Relaxed structures: HfCuPb

In HfCuPb, every Cu atom was replaced by Fe, Ni or Pd. Each began in the structure of HfCuPb, and the atoms and the lattice relaxed within its symmetry.

HfFePb (Pnma), unstable to distortion according to a learned potential, relaxed in PBEsol (VASP):
{"group": "Pnma", "cell": {"a": 6.638, "b": 4.274, "c": 7.684}, "sites": [["Fe", "4c", 0.2287, 0.75, 0.9065], ["Hf", "4c", 0.0081, 0.75, 0.1655], ["Pb", "4c", 0.1552, 0.75, 0.5785]]}

HfNiPb (Pnma), relaxed in PBEsol (VASP):
{"group": "Pnma", "cell": {"a": 6.713, "b": 3.999, "c": 8.214}, "sites": [["Hf", "4c", 0.0042, 0.75, 0.1588], ["Ni", "4c", 0.2441, 0.75, 0.9012], ["Pb", "4c", 0.1556, 0.75, 0.59]]}

HfPdPb (Pnma), relaxed in PBEsol (VASP):
{"group": "Pnma", "cell": {"a": 6.95, "b": 3.974, "c": 8.912}, "sites": [["Hf", "4c", 0.0089, 0.75, 0.1544], ["Pb", "4c", 0.1515, 0.75, 0.6005], ["Pd", "4c", 0.2481, 0.75, 0.8995]]}

HfPdPb (Pnma), held on the lattice of HfCuPb, relaxed in r2SCAN (VASP):
{"group": "Pnma", "cell": {"a": 6.868, "b": 4.0, "c": 8.453}, "sites": [["Hf", "4c", 0.0096, 0.75, 0.1627], ["Pb", "4c", 0.158, 0.75, 0.5922], ["Pd", "4c", 0.2456, 0.25, 0.3953]]}

HfPdPb (Pnma), held on the lattice of HfCuPb, relaxed in PBEsol (VASP):
{"group": "Pnma", "cell": {"a": 6.827, "b": 3.974, "c": 8.38}, "sites": [["Hf", "4c", 0.0109, 0.75, 0.164], ["Pb", "4c", 0.1578, 0.75, 0.5899], ["Pd", "4c", 0.2453, 0.25, 0.3932]]}
